Relaxed structures: Zr5Pb3Sb

In Zr5Pb3Sb, one Pb atom in 12 was replaced by Mg, Al or In. All runs used one cell of 36 atoms, in which the atoms and the lattice relaxed.

Zr5Pb3Sb (P63/mcm), relaxed in r2SCAN:
{"group": "P6_3/mcm", "cell": {"a": 8.908, "c": 6.055}, "sites": [["Pb", "6g", 0, 0.3883, 0.75], ["Sb", "2b", 0, 0, 0], ["Zr", "4d", "1/3", "2/3", 0], ["Zr", "6g", 0, 0.2774, 0.25]]}

Zr5Pb3Sb (P63/mcm), relaxed in PBEsol:
{"group": "P6_3/mcm", "cell": {"a": 8.819, "c": 5.991}, "sites": [["Pb", "6g", 0, 0.3871, 0.75], ["Sb", "2b", 0, 0, 0], ["Zr", "4d", "1/3", "2/3", 0], ["Zr", "6g", 0, 0.2781, 0.25]]}

Zr5Pb3Sb (P63/mcm), relaxed in HSE06:
{"group": "P6_3/mcm", "cell": {"a": 8.869, "c": 6.029}, "sites": [["Pb", "6g", 0, 0.3886, 0.25], ["Sb", "2b", 0, 0, 0], ["Zr", "4d", "1/3", "2/3", 0], ["Zr", "6g", 0, 0.2771, 0.75]]}

Mg substituting for Pb in Zr5Pb3Sb (P63/mcm), 1 in 12, relaxed in r2SCAN:
{"group": "Amm2", "cell": {"a": 12.107, "b": 15.463, "c": 8.887}, "sites": [["Mg", "2b", 0.5, 0, 0.6129], ["Pb", "2a", 0, 0, 0.6117], ["Pb", "4c", 0.2552, 0, 0.3916], ["Pb", "4d", 0, 0.1941, 0.1933], ["Pb", "4e", 0.5, 0.1932, 0.1939], ["Pb", "8f", 0.2497, 0.1946, 0.8056], ["Sb", "4c", 0.1242, 0, 0.0013], ["Sb", "4c", 0.3761, 0, 0.9963], ["Zr", "2a", 0, 0, 0.2786], ["Zr", "2b", 0.5, 0, 0.2786], ["Zr", "4c", 0.2482, 0, 0.7242], ["Zr", "4d", 0, 0.1389, 0.8603], ["Zr", "4e", 0.5, 0.1402, 0.8613], ["Zr", "8f", 0.1241, 0.1664, 0.4993], ["Zr", "8f", 0.25, 0.1381, 0.1377], ["Zr", "8f", 0.3752, 0.1673, 0.5009]]}

Mg substituting for Pb in Zr5Pb3Sb (P63/mcm), 1 in 12, relaxed in PBEsol:
{"group": "Amm2", "cell": {"a": 11.974, "b": 15.309, "c": 8.802}, "sites": [["Mg", "2b", 0.5, 0, 0.6147], ["Pb", "2a", 0, 0, 0.6126], ["Pb", "4c", 0.2546, 0, 0.3901], ["Pb", "4d", 0, 0.1935, 0.1927], ["Pb", "4e", 0.5, 0.1926, 0.1935], ["Pb", "8f", 0.2497, 0.1939, 0.8061], ["Sb", "4c", 0.1243, 0, 0.001], ["Sb", "4c", 0.3761, 0, 0.9965], ["Zr", "2a", 0, 0, 0.2789], ["Zr", "2b", 0.5, 0, 0.2792], ["Zr", "4c", 0.2482, 0, 0.7232], ["Zr", "4d", 0, 0.1392, 0.86], ["Zr", "4e", 0.5, 0.1407, 0.8612], ["Zr", "8f", 0.1243, 0.1665, 0.4994], ["Zr", "8f", 0.25, 0.1383, 0.1381], ["Zr", "8f", 0.3753, 0.1676, 0.501]]}

Mg substituting for Pb in Zr5Pb3Sb (P63/mcm), 1 in 12, relaxed in HSE06:
{"group": "Amm2", "cell": {"a": 12.057, "b": 15.394, "c": 8.85}, "sites": [["Mg", "2b", 0.5, 0, 0.6131], ["Pb", "2a", 0, 0, 0.6114], ["Pb", "4c", 0.2547, 0, 0.3918], ["Pb", "4d", 0, 0.1942, 0.1931], ["Pb", "4e", 0.5, 0.1934, 0.1941], ["Pb", "8f", 0.2498, 0.1947, 0.8053], ["Sb", "4c", 0.1239, 0, 0.0012], ["Sb", "4c", 0.3761, 0, 0.997], ["Zr", "2a", 0, 0, 0.2782], ["Zr", "2b", 0.5, 0, 0.2797], ["Zr", "4c", 0.2478, 0, 0.7248], ["Zr", "4d", 0, 0.1389, 0.86], ["Zr", "4e", 0.5, 0.14, 0.8617], ["Zr", "8f", 0.1238, 0.1664, 0.4991], ["Zr", "8f", 0.2498, 0.138, 0.1374], ["Zr", "8f", 0.375, 0.1673, 0.5007]]}

Al substituting for Pb in Zr5Pb3Sb (P63/mcm), 1 in 12, relaxed in r2SCAN:
{"group": "Amm2", "cell": {"a": 12.091, "b": 15.4, "c": 8.878}, "sites": [["Al", "2b", 0.5, 0, 0.6081], ["Pb", "2a", 0, 0, 0.6117], ["Pb", "4c", 0.2506, 0, 0.39], ["Pb", "4d", 0, 0.194, 0.1943], ["Pb", "4e", 0.5, 0.1939, 0.1918], ["Pb", "8f", 0.2504, 0.1946, 0.8068], ["Sb", "4c", 0.1262, 0, 0.9973], ["Sb", "4c", 0.3769, 0, 0.0049], ["Zr", "2a", 0, 0, 0.2758], ["Zr", "2b", 0.5, 0, 0.2873], ["Zr", "4c", 0.2587, 0, 0.7228], ["Zr", "4d", 0, 0.1385, 0.861], ["Zr", "4e", 0.5, 0.1343, 0.8512], ["Zr", "8f", 0.1249, 0.1664, 0.5005], ["Zr", "8f", 0.2499, 0.1383, 0.1389], ["Zr", "8f", 0.3765, 0.1637, 0.5015]]}

Al substituting for Pb in Zr5Pb3Sb (P63/mcm), 1 in 12, relaxed in PBEsol:
{"group": "Amm2", "cell": {"a": 11.961, "b": 15.247, "c": 8.791}, "sites": [["Al", "2b", 0.5, 0, 0.6095], ["Pb", "2a", 0, 0, 0.6128], ["Pb", "4c", 0.2504, 0, 0.3887], ["Pb", "4d", 0, 0.1934, 0.1936], ["Pb", "4e", 0.5, 0.1932, 0.1912], ["Pb", "8f", 0.2504, 0.194, 0.8073], ["Sb", "4c", 0.1261, 0, 0.9972], ["Sb", "4c", 0.3769, 0, 0.0048], ["Zr", "2a", 0, 0, 0.2763], ["Zr", "2b", 0.5, 0, 0.2877], ["Zr", "4c", 0.2582, 0, 0.7223], ["Zr", "4d", 0, 0.1389, 0.8607], ["Zr", "4e", 0.5, 0.1349, 0.8514], ["Zr", "8f", 0.125, 0.1664, 0.5005], ["Zr", "8f", 0.2498, 0.1386, 0.1392], ["Zr", "8f", 0.3765, 0.164, 0.5015]]}

Al substituting for Pb in Zr5Pb3Sb (P63/mcm), 1 in 12, relaxed in HSE06:
{"group": "Amm2", "cell": {"a": 12.041, "b": 15.333, "c": 8.838}, "sites": [["Al", "2b", 0.5, 0, 0.608], ["Pb", "2a", 0, 0, 0.6115], ["Pb", "4c", 0.2506, 0, 0.3902], ["Pb", "4d", 0, 0.1941, 0.1943], ["Pb", "4e", 0.5, 0.1939, 0.1919], ["Pb", "8f", 0.2503, 0.1948, 0.8066], ["Sb", "4c", 0.126, 0, 0.9975], ["Sb", "4c", 0.3769, 0, 0.0046], ["Zr", "2a", 0, 0, 0.2757], ["Zr", "2b", 0.5, 0, 0.2869], ["Zr", "4c", 0.2581, 0, 0.7232], ["Zr", "4d", 0, 0.1384, 0.8611], ["Zr", "4e", 0.5, 0.1346, 0.8521], ["Zr", "8f", 0.1248, 0.1664, 0.5004], ["Zr", "8f", 0.2498, 0.1381, 0.1386], ["Zr", "8f", 0.3764, 0.1637, 0.5014]]}

In substituting for Pb in Zr5Pb3Sb (P63/mcm), 1 in 12, relaxed in r2SCAN:
{"group": "Amm2", "cell": {"a": 12.105, "b": 15.43, "c": 8.897}, "sites": [["In", "2b", 0.5, 0, 0.6121], ["Pb", "2a", 0, 0, 0.6117], ["Pb", "4c", 0.2514, 0, 0.3896], ["Pb", "4d", 0, 0.1941, 0.194], ["Pb", "4e", 0.5, 0.1938, 0.1934], ["Pb", "8f", 0.2501, 0.1943, 0.8059], ["Sb", "4c", 0.1251, 0, 0.9996], ["Sb", "4c", 0.3757, 0, 0.0003], ["Zr", "2a", 0, 0, 0.2771], ["Zr", "2b", 0.5, 0, 0.28], ["Zr", "4c", 0.2517, 0, 0.7231], ["Zr", "4d", 0, 0.1387, 0.8611], ["Zr", "4e", 0.5, 0.1381, 0.8589], ["Zr", "8f", 0.1247, 0.1665, 0.4999], ["Zr", "8f", 0.25, 0.1384, 0.1385], ["Zr", "8f", 0.3754, 0.1662, 0.5005]]}

In substituting for Pb in Zr5Pb3Sb (P63/mcm), 1 in 12, relaxed in PBEsol:
{"group": "Amm2", "cell": {"a": 11.974, "b": 15.276, "c": 8.809}, "sites": [["In", "2b", 0.5, 0, 0.6134], ["Pb", "2a", 0, 0, 0.6128], ["Pb", "4c", 0.2511, 0, 0.3882], ["Pb", "4d", 0, 0.1935, 0.1934], ["Pb", "4e", 0.5, 0.1932, 0.1928], ["Pb", "8f", 0.2502, 0.1937, 0.8065], ["Sb", "4c", 0.1252, 0, 0.9994], ["Sb", "4c", 0.3758, 0, 0.0004], ["Zr", "2a", 0, 0, 0.2776], ["Zr", "2b", 0.5, 0, 0.2808], ["Zr", "4c", 0.2517, 0, 0.7224], ["Zr", "4d", 0, 0.139, 0.8608], ["Zr", "4e", 0.5, 0.1384, 0.8586], ["Zr", "8f", 0.1248, 0.1666, 0.5], ["Zr", "8f", 0.25, 0.1387, 0.1388], ["Zr", "8f", 0.3754, 0.1662, 0.5005]]}

In substituting for Pb in Zr5Pb3Sb (P63/mcm), 1 in 12, relaxed in HSE06:
{"group": "Amm2", "cell": {"a": 12.056, "b": 15.363, "c": 8.859}, "sites": [["In", "2b", 0.5, 0, 0.612], ["Pb", "2a", 0, 0, 0.6115], ["Pb", "4c", 0.2514, 0, 0.3899], ["Pb", "4d", 0, 0.1942, 0.1941], ["Pb", "4e", 0.5, 0.194, 0.1936], ["Pb", "8f", 0.2501, 0.1944, 0.8057], ["Sb", "4c", 0.125, 0, 0.9997], ["Sb", "4c", 0.3756, 0, 0.0002], ["Zr", "2a", 0, 0, 0.2769], ["Zr", "2b", 0.5, 0, 0.2795], ["Zr", "4c", 0.2512, 0, 0.7235], ["Zr", "4d", 0, 0.1386, 0.8612], ["Zr", "4e", 0.5, 0.1381, 0.8594], ["Zr", "8f", 0.1246, 0.1665, 0.4998], ["Zr", "8f", 0.2499, 0.1382, 0.1383], ["Zr", "8f", 0.3752, 0.1663, 0.5004]]}
